Relaxed structures: WMoSiGe3

In WMoSiGe3, every Mo atom was replaced by Ti or V. Each began in the structure of WMoSiGe3, and the atoms and the lattice relaxed within its symmetry.

WMoSiGe3 (Amm2), relaxed in SCAN (VASP):
{"group": "Amm2", "cell": {"a": 4.637, "b": 4.641, "c": 8.066}, "sites": [["Ge", "2a", 0, 0, 0.6626], ["Ge", "2b", 0.5, 0, 0.163], ["Ge", "2b", 0.5, 0, 0.8371], ["Mo", "2a", 0, 0, 0.001], ["Si", "2a", 0, 0, 0.3407], ["W", "2b", 0.5, 0, 0.4957]]}

WVSiGe3 (Amm2), relaxed in SCAN (VASP):
{"group": "Amm2", "cell": {"a": 4.585, "b": 4.603, "c": 8.068}, "sites": [["Ge", "2a", 0, 0, 0.6638], ["Ge", "2b", 0.5, 0, 0.1618], ["Ge", "2b", 0.5, 0, 0.8386], ["Si", "2a", 0, 0, 0.3395], ["V", "2a", 0, 0, 0.0001], ["W", "2b", 0.5, 0, 0.4962]]}
